Relaxed structures: H4PdO2I2

In H4PdO2I2 at 2.5 GPa, every Pd atom was replaced by Cr or Ni. Each began in the structure of H4PdO2I2, and the atoms and the lattice relaxed at 2.5 GPa within its symmetry.

H4PdO2I2 (Pmna), at 2.5 GPa, relaxed in r2SCAN+rVV10 (VASP):
{"group": "Pmna", "cell": {"a": 8.5, "b": 4.219, "c": 7.698}, "sites": [["H", "8i", 0.1967, 0.13, 0.4231], ["I", "4h", 0, 0.3992, 0.2631], ["O", "4e", 0.2371, 0, 0], ["Pd", "2a", 0, 0, 0]]}

H4PdO2I2 (Pmna), at 2.5 GPa, relaxed in rev-vdW-DF2 (VASP):
{"group": "Pmna", "cell": {"a": 8.506, "b": 4.246, "c": 7.642}, "sites": [["H", "8i", 0.1948, 0.1336, 0.423], ["I", "4h", 0, 0.4069, 0.263], ["O", "4e", 0.2383, 0, 0], ["Pd", "2a", 0, 0, 0]]}

H4PdO2I2 (Pmna), at 2.5 GPa, relaxed in LDA+U (GPAW):
{"group": "Pmna", "cell": {"a": 8.294, "b": 4.182, "c": 7.48}, "sites": [["H", "8i", 0.1925, 0.1378, 0.4213], ["I", "4h", 0, 0.4094, 0.2633], ["O", "4e", 0.2384, 0, 0], ["Pd", "2a", 0, 0, 0]]}

H4CrO2I2 (Pmna), at 2.5 GPa, spin-polarized, relaxed in r2SCAN+rVV10 (VASP):
{"group": "Pmna", "cell": {"a": 8.362, "b": 4.079, "c": 7.967}, "sites": [["Cr", "2a", 0, 0, 0], ["H", "8i", 0.192, 0.1338, 0.4267], ["I", "4h", 0, 0.4411, 0.2577], ["O", "4e", 0.24, 0, 0]]}

H4CrO2I2 (Pmna), at 2.5 GPa, spin-polarized, relaxed in rev-vdW-DF2 (VASP):
{"group": "Pmna", "cell": {"a": 8.369, "b": 4.078, "c": 7.935}, "sites": [["Cr", "2a", 0, 0, 0], ["H", "8i", 0.1917, 0.1354, 0.4255], ["I", "4h", 0, 0.4401, 0.2576], ["O", "4e", 0.2393, 0, 0]]}

H4NiO2I2 (Pmna), at 2.5 GPa, spin-polarized, relaxed in r2SCAN+rVV10 (VASP):
{"group": "Pmna", "cell": {"a": 8.496, "b": 3.881, "c": 7.729}, "sites": [["H", "8i", 0.1995, 0.1458, 0.4271], ["I", "4h", 0, 0.4777, 0.2477], ["Ni", "2a", 0, 0, 0], ["O", "4e", 0.2344, 0, 0]]}

H4NiO2I2 (Pmna), at 2.5 GPa, spin-polarized, relaxed in rev-vdW-DF2 (VASP):
{"group": "Pmna", "cell": {"a": 8.545, "b": 3.876, "c": 7.672}, "sites": [["H", "8i", 0.1997, 0.1484, 0.4259], ["I", "4h", 0, 0.4789, 0.2481], ["Ni", "2a", 0, 0, 0], ["O", "4e", 0.2339, 0, 0]]}

H4NiO2I2 (Pmna), at 2.5 GPa, spin-polarized, relaxed in LDA+U (GPAW):
{"group": "Pmna", "cell": {"a": 8.269, "b": 3.839, "c": 7.619}, "sites": [["H", "8i", 0.195, 0.1496, 0.4242], ["I", "4h", 0, 0.4734, 0.2512], ["Ni", "2a", 0, 0, 0], ["O", "4e", 0.236, 0, 0]]}
